Relaxed structures: BaCuAs

In BaCuAs, one Ba atom in 16 was replaced by K, Ca or La. All runs used one cell of 48 atoms, in which the atoms and the lattice relaxed.

BaCuAs (P213), relaxed in r2SCAN+rVV10:
{"group": "P2_13", "cell": {"a": 6.662}, "sites": [["As", "4a", 0.1745, 0.6745, 0.8255], ["Ba", "4a", 0.1088, 0.8912, 0.3912], ["Cu", "4a", 0.107, 0.393, 0.607]]}

BaCuAs (P213), relaxed in HSE12+SOC:
{"group": "P2_13", "cell": {"a": 6.746}, "sites": [["As", "4a", 0.1772, 0.6772, 0.8228], ["Ba", "4a", 0.1011, 0.8989, 0.3989], ["Cu", "4a", 0.1067, 0.3933, 0.6067]]}

K substituting for Ba in BaCuAs (P213), 1 in 16, relaxed in r2SCAN:
{"group": "R3", "cell": {"a": 18.921, "c": 11.622}, "sites": [["As", "3a", 0, 0, 0.8239], ["As", "9b", 0.0249, 0.8002, 0.725], ["As", "9b", 0.026, 0.3008, 0.7256], ["As", "9b", 0.0327, 0.8906, 0.3922], ["As", "9b", 0.166, 0.3337, 0.1585], ["As", "9b", 0.192, 0.1351, 0.0573], ["Ba", "9b", 0.0109, 0.6301, 0.6306], ["Ba", "9b", 0.0118, 0.1309, 0.6302], ["Ba", "9b", 0.0354, 0.2109, 0.9655], ["Ba", "9b", 0.1664, 0.3337, 0.4406], ["Ba", "9b", 0.1802, 0.4662, 0.9615], ["Cu", "3a", 0, 0, 0.3942], ["Cu", "9b", 0.0471, 0.3454, 0.2033], ["Cu", "9b", 0.0478, 0.8452, 0.2026], ["Cu", "9b", 0.1313, 0.1182, 0.8681], ["Cu", "9b", 0.1541, 0.7023, 0.2028], ["Cu", "9b", 0.1661, 0.8324, 0.7264], ["K", "3a", 0, 0, 0.1112]]}

K substituting for Ba in BaCuAs (P213), 1 in 16, relaxed in PBEsol:
{"group": "R3", "cell": {"a": 18.683, "c": 11.478}, "sites": [["As", "3a", 0, 0, 0.8237], ["As", "9b", 0.025, 0.7998, 0.725], ["As", "9b", 0.0257, 0.3006, 0.7257], ["As", "9b", 0.033, 0.8907, 0.3923], ["As", "9b", 0.1661, 0.3337, 0.1579], ["As", "9b", 0.1916, 0.1345, 0.0575], ["Ba", "9b", 0.0111, 0.6302, 0.6306], ["Ba", "9b", 0.0118, 0.131, 0.6303], ["Ba", "9b", 0.0355, 0.2112, 0.9652], ["Ba", "9b", 0.1666, 0.3337, 0.4404], ["Ba", "9b", 0.18, 0.466, 0.9619], ["Cu", "3a", 0, 0, 0.3949], ["Cu", "9b", 0.0472, 0.3453, 0.2033], ["Cu", "9b", 0.0477, 0.8449, 0.2028], ["Cu", "9b", 0.1315, 0.1184, 0.8678], ["Cu", "9b", 0.1541, 0.7022, 0.2029], ["Cu", "9b", 0.1664, 0.8325, 0.7263], ["K", "3a", 0, 0, 0.1116]]}

K substituting for Ba in BaCuAs (P213), 1 in 16, relaxed in r2SCAN+rVV10:
{"group": "R3", "cell": {"a": 18.801, "c": 11.551}, "sites": [["As", "3a", 0, 0, 0.8241], ["As", "9b", 0.0251, 0.8002, 0.7248], ["As", "9b", 0.0261, 0.3009, 0.7255], ["As", "9b", 0.0325, 0.8905, 0.3923], ["As", "9b", 0.1661, 0.3337, 0.1586], ["As", "9b", 0.1918, 0.135, 0.0573], ["Ba", "9b", 0.0097, 0.6295, 0.63], ["Ba", "9b", 0.0105, 0.1303, 0.6296], ["Ba", "9b", 0.0362, 0.2104, 0.9649], ["Ba", "9b", 0.1664, 0.3337, 0.4425], ["Ba", "9b", 0.1789, 0.4655, 0.961], ["Cu", "3a", 0, 0, 0.3942], ["Cu", "9b", 0.0472, 0.3457, 0.2031], ["Cu", "9b", 0.0479, 0.8456, 0.2027], ["Cu", "9b", 0.1315, 0.1181, 0.8678], ["Cu", "9b", 0.1538, 0.7022, 0.2028], ["Cu", "9b", 0.1662, 0.8323, 0.7269], ["K", "3a", 0, 0, 0.1126]]}

Ca substituting for Ba in BaCuAs (P213), 1 in 16, relaxed in r2SCAN:
{"group": "R3", "cell": {"a": 18.835, "c": 11.688}, "sites": [["As", "3a", 0, 0, 0.8198], ["As", "9b", 0.0266, 0.302, 0.7252], ["As", "9b", 0.0281, 0.7995, 0.727], ["As", "9b", 0.0329, 0.8903, 0.3955], ["As", "9b", 0.1667, 0.3339, 0.1608], ["As", "9b", 0.1813, 0.128, 0.0586], ["Ba", "9b", 0.012, 0.1323, 0.6293], ["Ba", "9b", 0.0123, 0.6304, 0.6345], ["Ba", "9b", 0.0381, 0.2155, 0.964], ["Ba", "9b", 0.1667, 0.3343, 0.4403], ["Ba", "9b", 0.1811, 0.468, 0.9626], ["Ca", "3a", 0, 0, 0.0711], ["Cu", "3a", 0, 0, 0.3887], ["Cu", "9b", 0.0471, 0.3451, 0.2039], ["Cu", "9b", 0.0489, 0.8484, 0.2048], ["Cu", "9b", 0.13, 0.1203, 0.8666], ["Cu", "9b", 0.1528, 0.7013, 0.2064], ["Cu", "9b", 0.1701, 0.8295, 0.7273]]}

Ca substituting for Ba in BaCuAs (P213), 1 in 16, relaxed in PBEsol:
{"group": "R3", "cell": {"a": 18.6, "c": 11.531}, "sites": [["As", "3a", 0, 0, 0.821], ["As", "9b", 0.0264, 0.3016, 0.7251], ["As", "9b", 0.0278, 0.7994, 0.7268], ["As", "9b", 0.0331, 0.8906, 0.3952], ["As", "9b", 0.1667, 0.3337, 0.1601], ["As", "9b", 0.182, 0.128, 0.059], ["Ba", "9b", 0.0118, 0.1319, 0.6296], ["Ba", "9b", 0.0123, 0.6305, 0.6339], ["Ba", "9b", 0.038, 0.2152, 0.9637], ["Ba", "9b", 0.1668, 0.3342, 0.4403], ["Ba", "9b", 0.1805, 0.4673, 0.9629], ["Ca", "3a", 0, 0, 0.0765], ["Cu", "3a", 0, 0, 0.3871], ["Cu", "9b", 0.047, 0.3451, 0.2038], ["Cu", "9b", 0.0488, 0.8482, 0.2047], ["Cu", "9b", 0.1302, 0.1204, 0.8671], ["Cu", "9b", 0.1531, 0.7014, 0.2061], ["Cu", "9b", 0.1699, 0.8296, 0.7269]]}

Ca substituting for Ba in BaCuAs (P213), 1 in 16, relaxed in r2SCAN+rVV10:
{"group": "R3", "cell": {"a": 18.719, "c": 11.609}, "sites": [["As", "3a", 0, 0, 0.8208], ["As", "9b", 0.0266, 0.302, 0.7248], ["As", "9b", 0.0281, 0.7997, 0.7268], ["As", "9b", 0.0326, 0.8903, 0.3953], ["As", "9b", 0.1667, 0.3337, 0.161], ["As", "9b", 0.1816, 0.1281, 0.0587], ["Ba", "9b", 0.0105, 0.1314, 0.6288], ["Ba", "9b", 0.0108, 0.6297, 0.6335], ["Ba", "9b", 0.0387, 0.2149, 0.9631], ["Ba", "9b", 0.1667, 0.3342, 0.4425], ["Ba", "9b", 0.1795, 0.467, 0.9623], ["Ca", "3a", 0, 0, 0.0753], ["Cu", "3a", 0, 0, 0.3873], ["Cu", "9b", 0.0471, 0.3453, 0.2036], ["Cu", "9b", 0.0489, 0.8488, 0.2046], ["Cu", "9b", 0.1303, 0.1201, 0.8666], ["Cu", "9b", 0.1526, 0.7012, 0.2063], ["Cu", "9b", 0.17, 0.8295, 0.7276]]}

Ca substituting for Ba in BaCuAs (P213), 1 in 16, relaxed in HSE06:
{"group": "R3", "cell": {"a": 18.95, "c": 11.773}, "sites": [["As", "3a", 0, 0, 0.8162], ["As", "9b", 0.0258, 0.3007, 0.7264], ["As", "9b", 0.0274, 0.7979, 0.728], ["As", "9b", 0.0345, 0.8909, 0.3963], ["As", "9b", 0.1668, 0.3342, 0.1585], ["As", "9b", 0.1802, 0.1265, 0.059], ["Ba", "9b", 0.0159, 0.1346, 0.6309], ["Ba", "9b", 0.0161, 0.6322, 0.6365], ["Ba", "9b", 0.0365, 0.217, 0.9661], ["Ba", "9b", 0.1668, 0.3344, 0.4343], ["Ba", "9b", 0.1848, 0.4699, 0.9644], ["Ca", "3a", 0, 0, 0.0646], ["Cu", "3a", 0, 0, 0.3915], ["Cu", "9b", 0.0472, 0.3454, 0.2042], ["Cu", "9b", 0.0493, 0.8487, 0.2046], ["Cu", "9b", 0.1302, 0.1201, 0.866], ["Cu", "9b", 0.1523, 0.7009, 0.2063], ["Cu", "9b", 0.1703, 0.8296, 0.7278]]}

Ca substituting for Ba in BaCuAs (P213), 1 in 16, relaxed in HSE12+SOC:
{"group": "R3", "cell": {"a": 18.947, "c": 11.775}, "sites": [["As", "3a", 0, 0, 0.8156], ["As", "9b", 0.0258, 0.3006, 0.7266], ["As", "9b", 0.0274, 0.7977, 0.7282], ["As", "9b", 0.0346, 0.8909, 0.3964], ["As", "9b", 0.1668, 0.3343, 0.1583], ["As", "9b", 0.18, 0.1263, 0.059], ["Ba", "9b", 0.0159, 0.1347, 0.6309], ["Ba", "9b", 0.0161, 0.6322, 0.6366], ["Ba", "9b", 0.0365, 0.2171, 0.9661], ["Ba", "9b", 0.1668, 0.3344, 0.4343], ["Ba", "9b", 0.1849, 0.47, 0.9644], ["Ca", "3a", 0, 0, 0.0638], ["Cu", "3a", 0, 0, 0.392], ["Cu", "9b", 0.0472, 0.3455, 0.2043], ["Cu", "9b", 0.0494, 0.8488, 0.2045], ["Cu", "9b", 0.1302, 0.1201, 0.8657], ["Cu", "9b", 0.1521, 0.7007, 0.2064], ["Cu", "9b", 0.1704, 0.8296, 0.728]]}

La substituting for Ba in BaCuAs (P213), 1 in 16, relaxed in r2SCAN:
{"group": "R3", "cell": {"a": 18.864, "c": 11.678}, "sites": [["As", "3a", 0, 0, 0.8234], ["As", "9b", 0.0259, 0.3014, 0.7249], ["As", "9b", 0.0277, 0.8004, 0.7272], ["As", "9b", 0.0331, 0.8911, 0.3944], ["As", "9b", 0.1666, 0.8329, 0.1604], ["As", "9b", 0.1834, 0.1292, 0.0585], ["Ba", "9b", 0.0119, 0.1321, 0.6298], ["Ba", "9b", 0.0122, 0.6308, 0.6339], ["Ba", "9b", 0.0375, 0.2174, 0.9642], ["Ba", "9b", 0.1667, 0.3337, 0.4389], ["Ba", "9b", 0.1808, 0.4666, 0.9641], ["Cu", "3a", 0, 0, 0.3848], ["Cu", "9b", 0.0476, 0.3455, 0.2032], ["Cu", "9b", 0.0499, 0.8505, 0.2038], ["Cu", "9b", 0.13, 0.1205, 0.8682], ["Cu", "9b", 0.1532, 0.7012, 0.2056], ["Cu", "9b", 0.1695, 0.3391, 0.7273], ["La", "3a", 0, 0, 0.0781]]}

La substituting for Ba in BaCuAs (P213), 1 in 16, relaxed in PBEsol:
{"group": "R3", "cell": {"a": 18.621, "c": 11.527}, "sites": [["As", "3a", 0, 0, 0.8231], ["As", "9b", 0.0258, 0.3011, 0.7251], ["As", "9b", 0.0274, 0.8003, 0.7272], ["As", "9b", 0.0333, 0.8913, 0.3944], ["As", "9b", 0.1667, 0.833, 0.1599], ["As", "9b", 0.1839, 0.1292, 0.0589], ["Ba", "9b", 0.0116, 0.1318, 0.6298], ["Ba", "9b", 0.0121, 0.6309, 0.6336], ["Ba", "9b", 0.0373, 0.217, 0.9641], ["Ba", "9b", 0.1667, 0.3337, 0.439], ["Ba", "9b", 0.1803, 0.4661, 0.964], ["Cu", "3a", 0, 0, 0.3828], ["Cu", "9b", 0.0474, 0.3454, 0.2033], ["Cu", "9b", 0.0499, 0.8504, 0.2038], ["Cu", "9b", 0.1297, 0.1203, 0.8688], ["Cu", "9b", 0.1534, 0.7013, 0.2055], ["Cu", "9b", 0.1694, 0.8305, 0.7269], ["La", "3a", 0, 0, 0.0809]]}

La substituting for Ba in BaCuAs (P213), 1 in 16, relaxed in r2SCAN+rVV10:
{"group": "R3", "cell": {"a": 18.748, "c": 11.599}, "sites": [["As", "3a", 0, 0, 0.824], ["As", "9b", 0.0259, 0.3015, 0.7247], ["As", "9b", 0.0277, 0.8007, 0.727], ["As", "9b", 0.0328, 0.891, 0.3942], ["As", "9b", 0.1665, 0.833, 0.1607], ["As", "9b", 0.1839, 0.1294, 0.0586], ["Ba", "9b", 0.0103, 0.1311, 0.6292], ["Ba", "9b", 0.0106, 0.6301, 0.633], ["Ba", "9b", 0.038, 0.2167, 0.9634], ["Ba", "9b", 0.1667, 0.3337, 0.4412], ["Ba", "9b", 0.1791, 0.4656, 0.9637], ["Cu", "3a", 0, 0, 0.3835], ["Cu", "9b", 0.0477, 0.3457, 0.2029], ["Cu", "9b", 0.0499, 0.8506, 0.2037], ["Cu", "9b", 0.1301, 0.1203, 0.8683], ["Cu", "9b", 0.153, 0.7011, 0.2054], ["Cu", "9b", 0.1694, 0.3389, 0.7276], ["La", "3a", 0, 0, 0.0815]]}

La substituting for Ba in BaCuAs (P213), 1 in 16, relaxed in HSE06:
{"group": "R3", "cell": {"a": 18.979, "c": 11.783}, "sites": [["As", "3a", 0, 0, 0.8196], ["As", "9b", 0.0253, 0.3002, 0.7258], ["As", "9b", 0.0271, 0.7986, 0.7285], ["As", "9b", 0.035, 0.8917, 0.3958], ["As", "9b", 0.1668, 0.8327, 0.158], ["As", "9b", 0.1813, 0.127, 0.059], ["Ba", "9b", 0.0158, 0.1346, 0.6314], ["Ba", "9b", 0.0162, 0.6329, 0.6364], ["Ba", "9b", 0.036, 0.2195, 0.9658], ["Ba", "9b", 0.1666, 0.3339, 0.4324], ["Ba", "9b", 0.185, 0.4691, 0.966], ["Cu", "3a", 0, 0, 0.389], ["Cu", "9b", 0.0476, 0.3455, 0.2033], ["Cu", "9b", 0.0501, 0.8504, 0.2044], ["Cu", "9b", 0.1301, 0.1206, 0.8675], ["Cu", "9b", 0.1527, 0.7008, 0.206], ["Cu", "9b", 0.1696, 0.3396, 0.7271], ["La", "3a", 0, 0, 0.0688]]}
